Relaxed structures: Nb2GeSe

In Nb2GeSe, a fraction x of the Nb atoms was replaced by Ta. Every composition used one cell of 8 atoms with 4 of these sites, and the atoms and the lattice relaxed.

Ta2GeSe (Imm2), relaxed in PBE (GPAW):
{"group": "Imm2", "cell": {"a": 3.434, "b": 3.549, "c": 11.645}, "sites": [["Ge", "2b", 0, 0.5, 0.6681], ["Se", "2a", 0, 0, 0.9176], ["Ta", "2a", 0, 0, 0.5025], ["Ta", "2b", 0, 0.5, 0.2466]]}
